Crystal record: CsNa2Au3Br6 (C2/m)

CsNa2Au3Br6 was modelled from KAuBr2 (R-3m) by replacing 33.3% of the K by Cs in an ordered pattern, then replacing K by Na.

Our DFT code relaxed the cell in r2SCAN, with our DFT code's soft PAW datasets, plane waves to 500 eV, Gaussian smearing of 0.02 eV. That geometry also served for the hybrid HSE06 (our DFT code). A copy was also relaxed with PBEsol (our DFT code).

Computing times, on virtual CPUs of a shared AMD EPYC server
Method | k-points | One run
r2SCAN (our DFT code) | 4×4×4 | 98 s on 1 CPU
PBEsol (our DFT code) | 4×4×4 | 58 s on 1 CPU
r2SCAN+SOC (our DFT code) | 4×4×4 | 54 s on 4 CPUs
MS-B86bl (VASP) | 4×4×4 | not given
B1WC (VASP) | 2×2×2 | not given
HSE06 (our DFT code) | 2×2×2 | 59 s on 1 CPU
One run is the wall time to compute the 12-atom cell from scratch, at fixed geometry with those k-points, plus any analysis of its bands, orbitals and charges, which differs between methods.

The formation energy's elemental references include the Br2 molecule.

The crystal is monoclinic (C2/m). Its primitive cell in POSCAR format:
CsNa2Au3Br6
1.0
2.2238 -1.2839 -7.7855
0.088 -8.2033 0.1236
-7.1483 -4.0254 -0.1236
Cs Na Br Au
1 2 6 3
Direct
0 0 0
0 0.3321 0.3321
0 0.6679 0.6679
0.8038 0.4486 0.5514
0.7993 0.6559 0.9406
0.7993 0.0594 0.3441
0.2007 0.3441 0.0594
0.1962 0.5514 0.4486
0.2007 0.9406 0.6559
0.5 0.5 0.5
0.5 0.7951 0.7951
0.5 0.2049 0.2049

Property | Method and value
Band gap (eV) | r2SCAN gives 3.27, HSE06 gives 4.13, PBEsol gives 2.90
Formation energy (eV/atom) | r2SCAN gives −1.048, PBEsol gives −0.888
Volume per atom (Å³) | r2SCAN gives 38.65, PBEsol gives 39.20
Bulk modulus (GPa) | PBEsol gives 10
Harmonic-mean electron mass (m_e) | r2SCAN gives 0.415, PBEsol gives 0.414
Long-wavelength refractive index | r2SCAN gives 1.68, PBEsol gives 1.71

In r2SCAN the gap is indirect; the valence edge is mainly Br p and Au d. The machine-learned potential PET-MAD-S 1.6 has no result, as it relaxes the parent to another structure.

At 0 K, r2SCAN finds a vibration that is very soft or unstable.